Relaxed structures: LuSi2NbO8

Biaxial strain was applied to LuSi2NbO8 in the (100) plane. Positive strain is tensile. The atoms and the rest of the lattice relaxed, so that the only stress is the imposed one.

LuSi2NbO8 (I-4m2), +1.2% biaxial strain in the (100) plane, relaxed in PBEsol (VASP):
{"group": "Imm2", "cell": {"a": 6.553, "b": 6.671, "c": 5.998}, "sites": [["Lu", "2a", 0, 0, 0.9986], ["Nb", "2b", 0, 0.5, 0.251], ["O", "4c", 0.1773, 0.5, 0.5595], ["O", "4c", 0.1937, 0, 0.6736], ["O", "4d", 0, 0.1929, 0.3262], ["O", "4d", 0, 0.3234, 0.9411], ["Si", "2a", 0, 0, 0.4977], ["Si", "2b", 0, 0.5, 0.7518]]}

LuSi2NbO8 (I-4m2), +2.4% biaxial strain in the (100) plane, relaxed in PBEsol (VASP):
{"group": "Imm2", "cell": {"a": 6.515, "b": 6.75, "c": 6.069}, "sites": [["Lu", "2a", 0, 0, 0.9972], ["Nb", "2b", 0, 0.5, 0.2519], ["O", "4c", 0.1772, 0.5, 0.5601], ["O", "4c", 0.1937, 0, 0.6735], ["O", "4d", 0, 0.192, 0.3264], ["O", "4d", 0, 0.3243, 0.9409], ["Si", "2a", 0, 0, 0.4956], ["Si", "2b", 0, 0.5, 0.7534]]}

LuSi2NbO8 (I-4m2), +3.6% biaxial strain in the (100) plane, relaxed in PBEsol (VASP):
{"group": "Imm2", "cell": {"a": 6.477, "b": 6.829, "c": 6.14}, "sites": [["Lu", "2a", 0, 0, 0.9958], ["Nb", "2b", 0, 0.5, 0.2528], ["O", "4c", 0.1772, 0.5, 0.5608], ["O", "4c", 0.1939, 0, 0.6734], ["O", "4d", 0, 0.1911, 0.3268], ["O", "4d", 0, 0.3252, 0.9404], ["Si", "2a", 0, 0, 0.4938], ["Si", "2b", 0, 0.5, 0.7548]]}

LuSi2NbO8 (I-4m2), +3.6% biaxial strain in the (100) plane, other dimensions held, relaxed in PBEsol (VASP):
{"group": "Imm2", "cell": {"a": 6.592, "b": 6.829, "c": 6.14}, "sites": [["Lu", "2a", 0, 0, 0.998], ["Nb", "2b", 0, 0.5, 0.2513], ["O", "4c", 0.176, 0.5, 0.5597], ["O", "4c", 0.193, 0, 0.6738], ["O", "4d", 0, 0.1906, 0.3265], ["O", "4d", 0, 0.3259, 0.9408], ["Si", "2a", 0, 0, 0.4962], ["Si", "2b", 0, 0.5, 0.7529]]}
